Computed properties of Cd3Hg2STe4 (P1)

The starting structure is that of CdTe (F-43m), with 2/5 of the Cd replaced by Hg and 1/5 of the Te replaced by S in one ordered arrangement.

Method
Structure relaxed by HSE06 in a DFT program. Relaxed separately: r2SCAN, the machine-learned potential SevenNet-l3i5+D3(BJ) and PBEsol.

Computing times, on virtual CPUs of a shared Intel Xeon server
Method | k-points | One run
HSE06 | 6×4×2 | 3.8 min on 4 CPUs
PBEsol | 6×4×2 | 2.9 min on 1 CPU
r2SCAN | 6×4×2 | 2.9 min on 2 CPUs
r2SCAN+SOC | 6×4×2 | 6 min on 4 CPUs
SevenNet-l3i5+D3(BJ) | n/a | under 1 s on 1 CPU
One run is the wall time to compute the 10-atom cell from scratch, at fixed geometry with those k-points, plus any analysis of its bands, orbitals and charges, which differs between methods.

To within 0.02 Å, the relaxed crystal has the higher symmetry Cm. In a test of crystals so near a higher symmetry, about one in twenty had stopped over 1 meV per atom short of its minimum. Spin-orbit coupling is left out of the properties listed below, though the crystal holds Hg and Te. The formation energy's elemental references include the S8 molecule.

Structure
The crystal is triclinic (P1). Its primitive cell in extended XYZ format, in Å:
10
Lattice="-0.0003 4.5488 -0.0001 -1.7409 0 6.1621 11.8224 -2.2753 0.0203" pbc="T T T"
S 1.749 0 2.175
Cd 0.21 -0.001 0.124
Cd 1.378 2.274 3.444
Cd 5.706 2.274 5.027
Te 6.029 -0.001 3.389
Te 9.298 2.274 0.978
Te -1.204 2.274 4.635
Te 2.977 2.275 5.807
Hg 4.17 0.001 1.222
Hg 8.708 0 2.55

Stability
At 0 K, SevenNet-l3i5+D3(BJ) finds no imaginary vibration in a supercell of 40 atoms.

Properties
Property | HSE06 | r2SCAN | SevenNet-l3i5+D3(BJ) | PBEsol
Band gap (eV) | 0.71 | 0.33 | n/a | 0.00
Formation energy (eV/atom) | −0.477 | −0.438 | −0.297 | −0.310
Volume per atom (Å³) | 33.15 | 33.13 | 32.71 | 32.19
Bulk modulus (GPa) | n/a | n/a | 40 | n/a
Harmonic-mean electron mass (m_e) | n/a | 0.045 | n/a | n/a
Harmonic-mean hole mass (m_e) | n/a | 0.11 | n/a | n/a